Relaxed structures: GeSi11

One point defect at a time was put into GeSi11: Si vacancy (site 1 of 11); Ge vacancy. The perfect cell has 48 atoms. Its lattice was held, and the atoms relaxed.

GeSi11 (P3m1), relaxed in PBE (VASP):
{"group": "P3m1", "cell": {"a": 3.865, "c": 19.165}, "sites": [["Ge", "1c", "2/3", "1/3", 0.9789], ["Si", "1b", "1/3", "2/3", 0.0233], ["Si", "1b", "1/3", "2/3", 0.1474], ["Si", "1b", "1/3", "2/3", 0.3547], ["Si", "1b", "1/3", "2/3", 0.479], ["Si", "1b", "1/3", "2/3", 0.6864], ["Si", "1b", "1/3", "2/3", 0.8108], ["Si", "1c", "2/3", "1/3", 0.1889], ["Si", "1c", "2/3", "1/3", 0.3132], ["Si", "1c", "2/3", "1/3", 0.5205], ["Si", "1c", "2/3", "1/3", 0.6449], ["Si", "1c", "2/3", "1/3", 0.852]]}

A neutral Si vacancy (site 1 of 11) in GeSi11 (P3m1), 48-atom cell, relaxed in PBE (VASP):
{"group": "P3m1", "cell": {"a": 7.729, "c": 19.165}, "sites": [["Ge", "1c", "2/3", "1/3", 0.0189], ["Ge", "3d", 0.1628, 0.3256, 0.02], ["Si", "1b", "1/3", "2/3", 0.2959], ["Si", "1b", "1/3", "2/3", 0.5215], ["Si", "1b", "1/3", "2/3", 0.6451], ["Si", "1b", "1/3", "2/3", 0.8566], ["Si", "1b", "1/3", "2/3", 0.9832], ["Si", "1c", "2/3", "1/3", 0.1452], ["Si", "1c", "2/3", "1/3", 0.3582], ["Si", "1c", "2/3", "1/3", 0.4823], ["Si", "1c", "2/3", "1/3", 0.6852], ["Si", "1c", "2/3", "1/3", 0.8091], ["Si", "3d", 0.117, 0.234, 0.1414], ["Si", "3d", 0.1673, 0.3346, 0.4792], ["Si", "3d", 0.1673, 0.3346, 0.687], ["Si", "3d", 0.168, 0.3359, 0.8113], ["Si", "3d", 0.1758, 0.3516, 0.3548], ["Si", "3d", 0.3296, 0.1648, 0.3209], ["Si", "3d", 0.3312, 0.1656, 0.5212], ["Si", "3d", 0.3322, 0.1661, 0.6454], ["Si", "3d", 0.334, 0.167, 0.8504], ["Si", "3d", 0.3345, 0.1672, 0.9735], ["Si", "3d", 0.3493, 0.1746, 0.1981]]}

A neutral Ge vacancy in GeSi11 (P3m1), 48-atom cell, spin-polarized, relaxed in PBE (VASP):
{"group": "P3m1", "cell": {"a": 7.729, "c": 19.165}, "sites": [["Ge", "3d", 0.5007, 0.0014, 0.0224], ["Si", "1a", 0, 0, 0.1362], ["Si", "1a", 0, 0, 0.3549], ["Si", "1a", 0, 0, 0.4794], ["Si", "1a", 0, 0, 0.6874], ["Si", "1a", 0, 0, 0.8123], ["Si", "1c", "2/3", "1/3", 0.1894], ["Si", "1c", "2/3", "1/3", 0.3135], ["Si", "1c", "2/3", "1/3", 0.5198], ["Si", "1c", "2/3", "1/3", 0.6453], ["Si", "1c", "2/3", "1/3", 0.8532], ["Si", "1c", "2/3", "1/3", 0.977], ["Si", "3d", 0.0007, 0.5004, 0.8128], ["Si", "3d", 0.0007, 0.5004, 0.4784], ["Si", "3d", 0.0011, 0.5005, 0.3533], ["Si", "3d", 0.162, 0.324, 0.9806], ["Si", "3d", 0.1634, 0.3267, 0.1858], ["Si", "3d", 0.1654, 0.3307, 0.3114], ["Si", "3d", 0.1665, 0.333, 0.8559], ["Si", "3d", 0.1669, 0.3338, 0.5208], ["Si", "3d", 0.1669, 0.3338, 0.6457], ["Si", "3d", 0.5001, 0.0002, 0.1486], ["Si", "3d", 0.5003, 0.0005, 0.6877]]}
